Relaxed structures: CdZn4S4Te

One point defect at a time was put into CdZn4S4Te: Te-on-S antisite (site 4 of 4); Cu interstitial. The perfect cell has 30 atoms. Its lattice was held, and the atoms relaxed.

CdZn4S4Te (Cm), relaxed in PBE (Quantum ESPRESSO):
{"group": "Cm", "cell": {"a": 6.957, "b": 4.017, "c": 16.667, "beta": 98.0}, "sites": [["Cd", "2a", 0.0033, 0, 0.0106], ["S", "2a", 0.0127, 0.5, 0.5376], ["S", "2a", 0.0558, 0, 0.1655], ["S", "2a", 0.2837, 0.5, 0.3513], ["S", "2a", 0.3166, 0, 0.9505], ["Te", "2a", 0.4134, 0.5, 0.7415], ["Zn", "2a", 0.2367, 0.5, 0.2085], ["Zn", "2a", 0.2694, 0, 0.8095], ["Zn", "2a", 0.3603, 0.5, 0.5804], ["Zn", "2a", 0.4648, 0, 0.3945]]}

A neutral Te-on-S antisite (site 4 of 4) in CdZn4S4Te (Cm), 30-atom cell, relaxed in PBE (Quantum ESPRESSO):
30
Lattice="0 -6.9572 0 -6.0251 3.4786 0 2.0084 -1.1595 -16.5051" pbc="T T T"
Cd -0.002 -4.638 -16.318
Cd -2.01 -1.158 -16.318
S 0.003 -4.639 -13.76
S -2.006 -1.162 -13.76
Te -4.012 2.316 -13.832
Zn -1.851 -3.391 -12.981
Zn -4.014 -0.18 -12.981
Zn -0.152 0.087 -12.987
S -1.99 -3.467 -10.64
S -4.018 -0.022 -10.64
S -0.021 0.012 -10.648
Zn -4.022 -2.327 -9.95
Zn 0.004 -2.311 -9.95
Zn -2.011 1.161 -9.95
S -4.022 -2.329 -7.604
S 0.006 -2.31 -7.604
S -2.006 1.158 -7.604
Zn -2.005 -3.478 -6.942
Zn -4.016 -0.004 -6.942
Zn -0.001 0.001 -6.891
Te -2.009 -3.476 -4.31
Te -4.019 0 -4.31
Te -0.004 0.002 -4.24
Zn -0.003 -4.605 -3.186
Zn -2.038 -1.174 -3.186
Zn -3.992 2.305 -3.191
S -0.001 -4.574 -0.872
S -2.064 -1.191 -0.872
S -3.961 2.287 -0.876
Cd 0.001 0 -0.103

A neutral Cu interstitial in CdZn4S4Te (Cm), 30-atom cell, relaxed in PBE (Quantum ESPRESSO):
31
Lattice="0 -6.9572 0 -6.0251 3.4786 0 2.0084 -1.1595 -16.5051" pbc="T T T"
Cd -4.013 -4.554 -16.231
Cd -0.005 -4.56 -16.234
Cd -2.014 -1.092 -16.231
S -4.014 -4.561 -13.699
S 0.016 -4.573 -13.701
S -2.009 -1.088 -13.699
Zn -0.006 -6.892 -13.027
Zn -1.991 -3.414 -13.034
Zn -4.011 0.085 -13.027
S -0.02 -6.889 -10.67
S -2.001 -3.409 -10.672
S -4.021 0.095 -10.67
Zn -4.023 -2.241 -10.148
Zn -2.013 -5.718 -9.99
Zn -0.007 -2.243 -9.99
S -4.023 -2.24 -7.717
S -2.009 -5.72 -7.596
S -0.002 -2.245 -7.596
Zn -0.027 -6.896 -6.973
Zn -1.99 -3.414 -6.974
Zn -4.018 0.104 -6.974
Cu -4.011 -2.248 -5.439
Te -0.045 -6.916 -4.223
Te -1.956 -3.434 -4.219
Te -4.01 0.131 -4.224
Zn 0.077 -4.607 -3.029
Zn -4.013 -4.484 -3.02
Zn -2.076 -1.127 -3.02
S -4.02 -4.562 -0.726
S -0.002 -4.562 -0.735
S -2.011 -1.083 -0.726
